Relaxed structures: TiTe

In TiTe, every Ti atom was replaced by Fe, Zr or Hf. Each began in the structure of TiTe, and the atoms and the lattice relaxed within its symmetry.

TiTe (P63/mmc), unstable to distortion according to a learned potential, relaxed in r2SCAN (our DFT code):
{"group": "P6_3/mmc", "cell": {"a": 3.706, "c": 7.176}, "sites": [["Te", "2c", "1/3", "2/3", 0.25], ["Ti", "2a", 0, 0, 0]]}

TiTe (P63/mmc), unstable to distortion according to a learned potential, relaxed in LDA (GPAW):
{"group": "P6_3/mmc", "cell": {"a": 3.571, "c": 7.145}, "sites": [["Te", "2c", "1/3", "2/3", 0.25], ["Ti", "2a", 0, 0, 0]]}

TiTe (P63/mmc), unstable to distortion according to a learned potential, relaxed in OFR2 (VASP):
{"group": "P6_3/mmc", "cell": {"a": 3.66, "c": 7.177}, "sites": [["Te", "2c", "1/3", "2/3", 0.25], ["Ti", "2a", 0, 0, 0]]}

ZrTe (P63/mmc), relaxed in LDA (GPAW):
{"group": "P6_3/mmc", "cell": {"a": 3.658, "c": 7.774}, "sites": [["Te", "2c", "1/3", "2/3", 0.25], ["Zr", "2a", 0, 0, 0]]}

ZrTe (P63/mmc), relaxed in OFR2 (VASP):
{"group": "P6_3/mmc", "cell": {"a": 3.723, "c": 7.843}, "sites": [["Te", "2c", "1/3", "2/3", 0.25], ["Zr", "2a", 0, 0, 0]]}

HfTe (P63/mmc), unstable to distortion according to a learned potential, relaxed in r2SCAN (our DFT code):
{"group": "P6_3/mmc", "cell": {"a": 3.692, "c": 7.883}, "sites": [["Hf", "2a", 0, 0, 0], ["Te", "2c", "1/3", "2/3", 0.25]]}

HfTe (P63/mmc), unstable to distortion according to a learned potential, relaxed in PBEsol (our DFT code):
{"group": "P6_3/mmc", "cell": {"a": 3.632, "c": 7.882}, "sites": [["Hf", "2a", 0, 0, 0], ["Te", "2c", "1/3", "2/3", 0.25]]}

HfTe (P63/mmc), unstable to distortion according to a learned potential, relaxed in LDA (GPAW):
{"group": "P6_3/mmc", "cell": {"a": 3.606, "c": 7.782}, "sites": [["Hf", "2a", 0, 0, 0], ["Te", "2c", "1/3", "2/3", 0.25]]}

HfTe (P63/mmc), unstable to distortion according to a learned potential, relaxed in OFR2 (VASP):
{"group": "P6_3/mmc", "cell": {"a": 3.654, "c": 7.846}, "sites": [["Hf", "2a", 0, 0, 0], ["Te", "2c", "1/3", "2/3", 0.25]]}

ZrTe (P63/mmc), held on the lattice of TiTe, relaxed in r2SCAN (our DFT code):
{"group": "P6_3/mmc", "cell": {"a": 3.707, "c": 7.176}, "sites": [["Te", "2c", "1/3", "2/3", 0.25], ["Zr", "2a", 0, 0, 0]]}

ZrTe (P63/mmc), held on the lattice of TiTe, relaxed in PBEsol (our DFT code):
{"group": "P6_3/mmc", "cell": {"a": 3.609, "c": 7.225}, "sites": [["Te", "2c", "1/3", "2/3", 0.25], ["Zr", "2a", 0, 0, 0]]}

ZrTe (P63/mmc), held on the lattice of TiTe, relaxed in LDA (GPAW):
{"group": "P6_3/mmc", "cell": {"a": 3.571, "c": 7.145}, "sites": [["Te", "2c", "1/3", "2/3", 0.25], ["Zr", "2a", 0, 0, 0]]}

ZrTe (P63/mmc), held on the lattice of TiTe, relaxed in OFR2 (VASP):
{"group": "P6_3/mmc", "cell": {"a": 3.66, "c": 7.177}, "sites": [["Te", "2c", "1/3", "2/3", 0.25], ["Zr", "2a", 0, 0, 0]]}
